Computed properties of Cu5Ni7 (P3m1)

This crystal was built from Ru5Co7 (P3m1; itself made from Co by substitution) by replacing Ru by Cu, then replacing Co by Ni.

Structure relaxed by PBEsol in the program VASP. Also run on that structure: MN15-L (VASP). Relaxed separately: the machine-learned potential PET-OMat-S.

Computing times, on virtual CPUs of a shared Intel Xeon server
Method | k-points | One run
PBEsol (VASP) | 14×14×1 | not given
MN15-L (VASP) | 14×14×1 | not given
PET-OMat-S | n/a | under 1 s on 1 CPU
PBEsol+DMFT (w2dynamics) | 16×16×2 | 35 min on 16 CPUs
One run is the wall time to compute the 12-atom cell from scratch, at fixed geometry with those k-points, plus any analysis of its bands, orbitals and charges, which differs between methods. DMFT's k-points and times are for primitive cells, which can have fewer atoms, and one run covers its bands and all the iterations of its loop.

MN15-L is a nonseparable meta-GGA of the Minnesota family, fitted mostly to molecules. The spins were started parallel, and another order may lie lower.

{"space_group": "P3m1 (No. 156)", "abc_angstrom": [2.468, 2.468, 24.476], "angles": [90, 90, 120], "sites": [["Ni", "1a", 0, 0, 0.0457], ["Ni", "1b", 0.3333, 0.6667, 0.1271], ["Ni", "1a", 0, 0, 0.2086], ["Ni", "1b", 0.3333, 0.6667, 0.2902], ["Ni", "1a", 0, 0, 0.3715], ["Ni", "1a", 0, 0, 0.5395], ["Ni", "1b", 0.3333, 0.6667, 0.7924], ["Cu", "1b", 0.3333, 0.6667, 0.4557], ["Cu", "1b", 0.3333, 0.6667, 0.623], ["Cu", "1a", 0, 0, 0.7087], ["Cu", "1a", 0, 0, 0.876], ["Cu", "1b", 0.3333, 0.6667, 0.9617]]}

Property | Method and value
Formation energy (eV/atom) | PBEsol gives 0.024, PET-OMat-S gives 0.025
Spin moment per atom (μB) | PBEsol gives 0.25, MN15-L gives 0.36
Volume per atom (Å³) | PBEsol gives 10.76, PET-OMat-S gives 11.15
Bulk modulus (GPa) | PET-OMat-S gives 180

It has no band gap in PBEsol, and the states at the Fermi level are mainly Ni d. r2SCAN in the program GPAW has no result, as it didn't converge within the allowed steps. Dynamical mean-field theory (PBEsol+DMFT in w2dynamics; U = 8.5 eV and J = 0.93 eV on Ni d) describes the paramagnet at 600 K. Such results depend on U and J. The paramagnet is a Fermi liquid. It has a mass enhancement of 2.2 and no large unscreened d moment.

At 0 K, PET-OMat-S finds no imaginary vibration at the zone centre. In PBEsol it is unstable against its elements.